Trigonal Al2Ga2SSe5 from first principles

Al2Ga2SSe5 was built from In2Ga2SSe5 (C2/m; itself made from In2Se3 by substitution) by replacing In by Al.

We optimised the atoms and lattice with plane-wave r2SCAN+D3(BJ) in VASP, keeping the symmetry. We then ran LAK (VASP) on the result. For comparison we relaxed it with rev-vdW-DF2 (VASP) and BEEF-vdW (VASP).

Computing times, on virtual CPUs of a shared Intel Xeon server
Method | k-points | One run
r2SCAN+D3(BJ) (VASP) | 9×9×2 | not given
r2SCAN+D3(BJ) (GPAW) | 9×9×2 | 2.3 min on 6 CPUs
rev-vdW-DF2 (VASP) | 9×9×2 | not given
BEEF-vdW (VASP) | 9×9×2 | not given
LAK (VASP) | 9×9×2 | not given
HSE06+D3(BJ) (VASP) | 8×8×2 | not given
HSE12 (VASP) | 8×8×2 | not given
One run is the wall time to compute the 10-atom cell from scratch, at fixed geometry with those k-points, plus any analysis of its bands, orbitals and charges, which differs between methods. HSE06+D3(BJ) (VASP) takes its exact exchange from every second k-point along each axis. HSE12 (VASP) takes its exact exchange from every second k-point along each axis.

A machine-learned potential finds that this structure, once disturbed, distorts and gains at least 29 meV per atom. The formation energy's elemental references include the S8 molecule. BEEF-vdW is a GGA with nonlocal correlation for dispersion forces, fitted with surface chemistry in mind. BEEF-vdW typically makes a semiconductor's gap 0.9 eV too narrow. The density of states is a broadened average over interpolated bands, and can be 20% or more from the value at the Fermi level itself.

Trigonal, P-3m1 (No. 164), with a = 3.646 Å, c = 18.537 Å
S 1a (0, 0, 0)
Ga 2d (1/3, 2/3, 0.4039)
Se 2d (1/3, 2/3, 0.1548), 2d (2/3, 1/3, 0.3360), 1b (0, 0, 1/2)
Al 2d (2/3, 1/3, 0.0894)

Property | Method and value
Band gap (eV) | r2SCAN+D3(BJ) gives 0.00, rev-vdW-DF2 gives 0.00, LAK gives 0.17, BEEF-vdW gives 0.00
Formation energy (eV/atom) | r2SCAN+D3(BJ) gives −0.753, rev-vdW-DF2 gives −0.660, BEEF-vdW gives −0.615
Volume per atom (Å³) | r2SCAN+D3(BJ) gives 21.34, rev-vdW-DF2 gives 21.67, BEEF-vdW gives 23.35
Density of states at E_F (states/eV per atom) | r2SCAN+D3(BJ) gives 0.09, rev-vdW-DF2 gives 0.18, BEEF-vdW gives 0.13
Highest phonon at Γ (cm⁻¹) | BEEF-vdW gives 378

It has no band gap in r2SCAN+D3(BJ), and the states at the Fermi level are mainly Se p.

At 0 K, BEEF-vdW finds it unstable, with imaginary vibration at the zone centre (down to 182i cm⁻¹).